Relaxed structures: MgHF

In MgHF, every Mg atom was replaced by Ca or Zn. Each began in the structure of MgHF, and the atoms and the lattice relaxed within its symmetry.

MgHF (Pmn21), relaxed in r2SCAN (VASP):
{"group": "Pmn2_1", "cell": {"a": 3.014, "b": 4.563, "c": 4.548}, "sites": [["F", "2a", 0, 0.5529, 0.6976], ["H", "2a", 0, 0.9491, 0.3078], ["Mg", "2a", 0, 0.2425, 0.0005]]}

MgHF (Pmn21), relaxed in WC (GPAW):
{"group": "Pmn2_1", "cell": {"a": 3.039, "b": 4.575, "c": 4.579}, "sites": [["F", "2a", 0, 0.5534, 0.6974], ["H", "2a", 0, 0.9489, 0.3082], ["Mg", "2a", 0, 0.2413, 0.0004]]}

MgHF (Pmn21), relaxed in vdW-DF-C09 (SIESTA):
{"group": "Pmn2_1", "cell": {"a": 3.07, "b": 4.577, "c": 4.579}, "sites": [["F", "2a", 0, 0.5522, 0.6948], ["H", "2a", 0, 0.9509, 0.3113], ["Mg", "2a", 0, 0.2394, 0.9999]]}

CaHF (Pmmn), relaxed in r2SCAN (VASP):
{"group": "Pmmn", "origin": 2, "cell": {"a": 3.85, "b": 3.85, "c": 5.435}, "sites": [["Ca", "2a", 0.25, 0.25, 0.7483], ["F", "2b", 0.25, 0.75, 0.5001], ["H", "2b", 0.25, 0.75, 0]]}

CaHF (started in Pmmn), relaxed in PBEsol (VASP):
{"group": "P4/nmm", "origin": 2, "cell": {"a": 3.828, "c": 5.392}, "sites": [["Ca", "2c", 0.25, 0.25, 0.7482], ["F", "2b", 0.25, 0.75, 0.5], ["H", "2a", 0.25, 0.75, 0]]}

CaHF (Pmmn), relaxed in HSE06 (VASP):
{"group": "Pmmn", "origin": 2, "cell": {"a": 3.862, "b": 3.864, "c": 5.452}, "sites": [["Ca", "2a", 0.25, 0.25, 0.7483], ["F", "2b", 0.25, 0.75, 0.5001], ["H", "2b", 0.25, 0.75, 0]]}

CaHF (started in Pmmn), relaxed in vdW-DF-C09 (SIESTA):
{"group": "P4/nmm", "origin": 2, "cell": {"a": 3.824, "c": 5.387}, "sites": [["Ca", "2c", 0.25, 0.25, 0.2513], ["F", "2b", 0.25, 0.75, 0.5], ["H", "2a", 0.25, 0.75, 0]]}

ZnHF (Pmn21), relaxed in r2SCAN (VASP):
{"group": "Pmn2_1", "cell": {"a": 2.922, "b": 4.473, "c": 4.559}, "sites": [["F", "2a", 0, 0.5442, 0.6991], ["H", "2a", 0, 0.9563, 0.3107], ["Zn", "2a", 0, 0.2039, 0.9962]]}

ZnHF (Pmn21), relaxed in PBEsol (VASP):
{"group": "Pmn2_1", "cell": {"a": 2.898, "b": 4.522, "c": 4.565}, "sites": [["F", "2a", 0, 0.5541, 0.7081], ["H", "2a", 0, 0.9505, 0.307], ["Zn", "2a", 0, 0.205, 0.991]]}

ZnHF (Pmn21), relaxed in WC (GPAW):
{"group": "Pmn2_1", "cell": {"a": 2.904, "b": 4.473, "c": 4.568}, "sites": [["F", "2a", 0, 0.5432, 0.6977], ["H", "2a", 0, 0.9573, 0.3125], ["Zn", "2a", 0, 0.2041, 0.9957]]}

ZnHF (Pmn21), held on the lattice of MgHF, relaxed in r2SCAN (VASP):
{"group": "Pmn2_1", "cell": {"a": 3.015, "b": 4.562, "c": 4.549}, "sites": [["F", "2a", 0, 0.5475, 0.7009], ["H", "2a", 0, 0.9507, 0.3041], ["Zn", "2a", 0, 0.2096, 0.001]]}

ZnHF (Pmn21), held on the lattice of MgHF, relaxed in PBEsol (VASP):
{"group": "Pmn2_1", "cell": {"a": 3.032, "b": 4.569, "c": 4.57}, "sites": [["F", "2a", 0, 0.5486, 0.7002], ["H", "2a", 0, 0.9495, 0.3054], ["Zn", "2a", 0, 0.2095, 0.0004]]}

ZnHF (Pmn21), held on the lattice of MgHF, relaxed in HSE06 (VASP):
{"group": "Pmn2_1", "cell": {"a": 3.028, "b": 4.585, "c": 4.576}, "sites": [["F", "2a", 0, 0.5526, 0.703], ["H", "2a", 0, 0.9491, 0.3055], ["Zn", "2a", 0, 0.2116, 0.9975]]}

ZnHF (Pmn21), held on the lattice of MgHF, relaxed in vdW-DF-C09 (SIESTA):
{"group": "Pmn2_1", "cell": {"a": 3.07, "b": 4.577, "c": 4.578}, "sites": [["F", "2a", 0, 0.5536, 0.7042], ["H", "2a", 0, 0.9438, 0.2986], ["Zn", "2a", 0, 0.2134, 0.0032]]}
